Relaxed structures: Ag2CdSiS3Te

The Ag and Cd atoms of Ag2CdSiS3Te were arranged in different patterns on the sites that they share. All patterns used one cell of 16 atoms with 6 of these sites, and the atoms and the lattice relaxed.

Ag2CdSiS3Te (Pc), relaxed in PBEsol (VASP):
{"group": "Pc", "cell": {"a": 6.489, "b": 8.841, "c": 8.302, "beta": 126.62}, "sites": [["Ag", "2a", 0.5202, 0.1334, 0.0717], ["Ag", "2a", 0.9757, 0.0021, 0.9565], ["Cd", "2a", 0.9843, 0.4987, 0.4783], ["S", "2a", 0.2292, 0.0579, 0.3311], ["S", "2a", 0.2654, 0.4715, 0.3617], ["S", "2a", 0.7354, 0.251, 0.3975], ["Si", "2a", 0.4556, 0.257, 0.4582], ["Te", "2a", 0.671, 0.2488, 0.8308]]}

Ag2CdSiS3Te (Pc), relaxed in r2SCAN (VASP):
{"group": "Pc", "cell": {"a": 6.57, "b": 8.962, "c": 8.387, "beta": 126.56}, "sites": [["Ag", "2a", 0.5198, 0.1388, 0.0648], ["Ag", "2a", 0.9736, 0.0014, 0.4583], ["Cd", "2a", 0.9849, 0.4972, 0.4824], ["S", "2a", 0.2338, 0.062, 0.3363], ["S", "2a", 0.2622, 0.4667, 0.3635], ["S", "2a", 0.7276, 0.2542, 0.3944], ["Si", "2a", 0.4557, 0.2576, 0.458], ["Te", "2a", 0.6794, 0.2495, 0.8283]]}

Ag2CdSiS3Te (P1), relaxed in HSE06 (VASP):
16
Lattice="-2.9027 2.8278 5.5187 3.1231 -3.0799 5.5558 5.8103 6.1502 -0.0175" pbc="T T T"
Cd 4.433 4.695 0.059
Te 3.058 2.811 1.57
S 5.701 6.242 1.676
Ag 1.568 -1.387 2.939
Ag 1.46 4.642 2.911
Si -1.319 1.303 2.972
S -0.108 2.638 4.105
S 5.81 2.759 4.115
S 3.331 0.192 4.182
S 3.223 6.221 4.155
Ag 4.328 4.313 5.488
Cd 1.638 1.494 5.605
Te 6.073 5.76 7.098
S 2.906 3.041 7.222
Si 1.696 4.252 8.501
Ag 1.533 1.112 11.034

Ag2CdSiS3Te (P1), relaxed in PBEsol (VASP):
16
Lattice="-2.8676 2.7815 5.5359 3.0631 -3.0075 5.55 5.6406 5.9472 -0.0177" pbc="T T T"
Cd 4.316 4.596 0.05
Te 2.94 2.703 1.507
S -0.029 0.06 1.739
Ag 1.586 -1.423 2.998
Si -1.287 1.296 2.959
Ag 1.441 4.445 2.982
S -0.123 2.674 4.129
S 5.663 2.753 4.127
S 3.215 0.153 4.187
S 3.07 6.021 4.171
Ag 4.083 4.15 5.462
Cd 1.593 1.51 5.602
Te 5.858 5.564 7.041
S 2.889 2.92 7.273
Si 1.632 4.156 8.494
Ag 1.361 1.064 11.013

Ag2CdSiS3Te (P1), relaxed in r2SCAN (VASP):
16
Lattice="-2.9035 2.818 5.5193 3.0961 -3.0684 5.5413 5.758 6.1003 -0.0312" pbc="T T T"
Cd 4.389 4.697 0.054
Te 3.024 2.76 1.503
S -0.07 0.069 1.736
Ag 1.498 4.56 2.946
Ag 1.619 -1.433 2.972
Si -1.304 1.31 2.963
S -0.125 2.678 4.101
S 5.754 2.785 4.097
S 3.17 6.199 4.149
S 3.291 0.206 4.175
Ag 4.168 4.251 5.44
Cd 1.607 1.522 5.6
Te 5.999 5.685 7.018
S 2.905 2.994 7.251
Si 1.671 4.235 8.478
Ag 1.385 1.075 10.986

Ag2CdSiS3Te (Pm), relaxed in PBEsol (VASP):
{"group": "Pm", "cell": {"a": 6.823, "b": 8.196, "c": 7.035, "beta": 106.33}, "sites": [["Ag", "1a", 0.9788, 0, 0.5099], ["Ag", "1b", 0.4596, 0.5, 0.0094], ["Ag", "2c", 0.4965, 0.2794, 0.5001], ["Cd", "2c", 0.0025, 0.2324, 0.9969], ["S", "1a", 0.8283, 0, 0.1361], ["S", "1b", 0.3337, 0.5, 0.6421], ["S", "2c", 0.3853, 0.2167, 0.1372], ["S", "2c", 0.878, 0.2813, 0.6279], ["Si", "1a", 0.4942, 0, 0.0243], ["Si", "1b", 0.0131, 0.5, 0.5502], ["Te", "1a", 0.3933, 0, 0.6583], ["Te", "1b", 0.8764, 0.5, 0.1739]]}

Ag2CdSiS3Te (Pm), relaxed in r2SCAN (VASP):
{"group": "Pm", "cell": {"a": 6.833, "b": 8.388, "c": 7.073, "beta": 105.41}, "sites": [["Ag", "1a", 0.9781, 0, 0.5075], ["Ag", "1b", 0.4662, 0.5, 0.0108], ["Ag", "2c", 0.4928, 0.278, 0.4991], ["Cd", "2c", 0.0022, 0.2331, 0.9972], ["S", "1a", 0.8247, 0, 0.1302], ["S", "1b", 0.3295, 0.5, 0.6418], ["S", "2c", 0.3852, 0.2116, 0.1337], ["S", "2c", 0.8796, 0.2867, 0.6303], ["Si", "1a", 0.4934, 0, 0.0237], ["Si", "1b", 0.0123, 0.5, 0.5532], ["Te", "1a", 0.3945, 0, 0.6612], ["Te", "1b", 0.884, 0.5, 0.1791]]}
